Tetragonal NbMoPt6 from first principles

This crystal was derived from NbCrPt6 (P4/mmm) by replacing Cr by Mo.

How was it computed?
PBEsol: plane-wave DFT (GPAW), gave the structure
MACE-MPA-0: machine-learned potential, relaxed for itself
r2SCAN: meta-GGA DFT (VASP), relaxed for itself
MVS: meta-GGA DFT (VASP), at the PBEsol geometry

Computing times, on virtual CPUs of a shared Intel Xeon server
Method | k-points | One run
PBEsol (GPAW) | 9×9×5 | 3 min on 8 CPUs
r2SCAN (VASP) | 9×9×5 | not given
MVS (VASP) | 9×9×5 | not given
MACE-MPA-0 | n/a | under 1 s on 1 CPU
PBEsol+DMFT (w2dynamics) | 10×10×6 | not given
One run is the wall time to compute the 8-atom cell from scratch, at fixed geometry with those k-points, plus any analysis of its bands, orbitals and charges, which differs between methods. DMFT's k-points and times are for primitive cells, which can have fewer atoms, and one run covers its bands and all the iterations of its loop.

MVS is the meta-GGA “made very simple”, a forerunner of SCAN. The density of states is a broadened average over interpolated bands, and can be 20% or more from the value at the Fermi level itself. The spins were started parallel, and another order may lie lower.

Where are the atoms?
The crystal is tetragonal, P4/mmm (No. 123), with a = 3.941 Å, c = 7.871 Å. Its sites are Mo 1b (0, 0, 1/2); Nb 1a (0, 0, 0); Pt 1c (1/2, 1/2, 0), 1d (1/2, 1/2, 1/2), 4i (0, 1/2, 0.249).

What is known of its stability?
At 0 K, MACE-MPA-0 finds no imaginary vibration in a supercell of 32 atoms.

What does the calculation predict?
Property | PBEsol | MACE-MPA-0 | r2SCAN | MVS
Formation energy (eV/atom) | −0.335 | −0.325 | −0.379 | n/a
Spin moment per atom (μB) | 0.34 | n/a | 0.38 | 0.40
Volume per atom (Å³) | 15.28 | 15.86 | 15.63 | n/a
Bulk modulus (GPa) | n/a | 262 | n/a | n/a
Density of states at E_F (states/eV per atom) | 0.94 | n/a | 0.67 | 0.66

It has no band gap in PBEsol, and the states at the Fermi level are mainly Pt d and Mo d. Dynamical mean-field theory (PBEsol+DMFT in w2dynamics; U = 3.2 eV and J = 0.53 eV on Mo d; U = 3 eV and J = 0.48 eV on Nb d) describes the paramagnet at 600 K. Such results depend on U and J. The paramagnet is a metal whose quasiparticles are damped, so its mass enhancement is rough. It has a mass enhancement of 1.6 and unscreened d moments of up to 1.3 μB.